Orthorhombic TaIrZn from first principles

This crystal was derived from TaIrAu (Imm2) by replacing Au by Zn.

r2SCAN: meta-GGA DFT (our DFT code), gave the structure
HSE06: hybrid DFT (our DFT code), relaxed for itself

Computing times, on virtual CPUs of a shared AMD EPYC server
Method | k-points | One run
r2SCAN (our DFT code) | 12×12×12 | 90 s on 1 CPU
r2SCAN (VASP) | 12×12×12 | not given
r2SCAN+rVV10 (VASP) | 12×12×12 | not given
HSE06 (our DFT code) | 10×10×10 | 63 s on 4 CPUs
One run is the wall time to compute the 3-atom cell from scratch, at fixed geometry with those k-points, plus any analysis of its bands, orbitals and charges, which differs between methods.

The plasma energy is the unscreened one, from the bands' slopes on the Fermi surface, which was sampled on a fine grid of its own, and not on the k-mesh. It is not the plasmon's energy, which is shifted by transitions between bands. Among metals that have been measured, Drude fits to optical data mostly come within 10% of such values for simple and noble metals. They are up to about 40% lower for transition metals and their compounds, and lower still for strongly correlated ones. The mean over directions is a root mean square. Spin-orbit coupling can matter with Ir and Ta: in tests on metals with 5d elements, it lowered the plasma energy by 5% typically and 17% at most. The product ρλ of resistivity and mean free path follows from the Fermi surface alone, which was sampled on a fine grid of its own, and not on the k-mesh. It assumes one mean free path λ for all electrons, and gives neither ρ nor λ by itself. The smaller it is, the less resistivity a thin film's or wire's surfaces add. As a guide to real films it is rough: among metals that have been measured, fits to resistivity against thickness match it for some, and are larger for most, at times tenfold. The mean over directions is a harmonic one. Spin-orbit coupling can matter with Ir and Ta: in tests on W and Pt, it raised ρλ by 10 to 25%. HSE06 tends to make a metal's bands too wide and its moments too large, so a GGA is often nearer to measurement.

Property | r2SCAN | HSE06
Formation energy (eV/atom) | −0.379 | −0.417
Volume per atom (Å³) | 15.10 | 15.13
Drude plasma energy (mean over directions), in eV | 5.05 | n/a
Resistivity times mean free path, ρλ (mean over directions), in 10⁻¹⁶ Ω m² | 11.1 | n/a

It has no band gap in r2SCAN, and the states at the Fermi level are mainly Ta d and Ir d. It has none in HSE06 either. The machine-learned potential SevenNet-0 has no result, as it relaxes the crystal to another structure.

At 0 K, r2SCAN finds no imaginary vibration at the zone centre.

data_TaIrZn
_symmetry_space_group_name_H-M 'Imm2'
_symmetry_Int_Tables_number 44
_cell_length_a 2.845
_cell_length_b 3.897
_cell_length_c 8.174
_cell_angle_alpha 90
_cell_angle_beta 90
_cell_angle_gamma 90
loop_
_atom_site_label
_atom_site_fract_x
_atom_site_fract_y
_atom_site_fract_z
Ta1 0 0 0.9918
Ir1 0 0 0.6617
Zn1 0 0 0.3213